Relaxed structures: CdS

One point defect at a time was put into CdS: S vacancy; Cd vacancy. The perfect cell has 36 atoms. Its lattice was held, and the atoms relaxed.

A neutral S vacancy in CdS (P63mc), 36-atom cell, relaxed in PBEsol (GPAW):
{"group": "R3m", "cell": {"a": 12.355, "c": 20.108}, "sites": [["Cd", "3a", 0, 0, 0.277], ["Cd", "3a", 0, 0, 0.6109], ["Cd", "3a", 0, 0, 0.9772], ["Cd", "9b", 0.0984, 0.1969, 0.102], ["Cd", "9b", 0.1098, 0.2195, 0.7825], ["Cd", "9b", 0.1101, 0.5551, 0.1103], ["Cd", "18c", 0.0019, 0.3352, 0.9429], ["S", "3a", 0, 0, 0.4019], ["S", "3a", 0, 0, 0.737], ["S", "9b", 0.1056, 0.2113, 0.9098], ["S", "9b", 0.1096, 0.2191, 0.2301], ["S", "9b", 0.1109, 0.5555, 0.2358], ["S", "18c", 0.0049, 0.3366, 0.7365]]}

A neutral Cd vacancy in CdS (P63mc), 36-atom cell, spin-polarized, relaxed in PBEsol (GPAW):
{"group": "R3m", "cell": {"a": 12.355, "c": 20.108}, "sites": [["Cd", "3a", 0, 0, 0.2765], ["Cd", "3a", 0, 0, 0.6117], ["Cd", "9b", 0.1077, 0.2154, 0.1097], ["Cd", "9b", 0.1107, 0.5554, 0.1111], ["Cd", "9b", 0.1109, 0.2218, 0.7818], ["Cd", "18c", 0.0026, 0.3294, 0.9436], ["S", "3a", 0, 0, 0.0637], ["S", "3a", 0, 0, 0.4026], ["S", "3a", 0, 0, 0.7368], ["S", "9b", 0.1062, 0.2124, 0.9055], ["S", "9b", 0.1098, 0.5549, 0.9029], ["S", "9b", 0.1109, 0.5554, 0.2368], ["S", "18c", 0.0008, 0.3334, 0.7367]]}
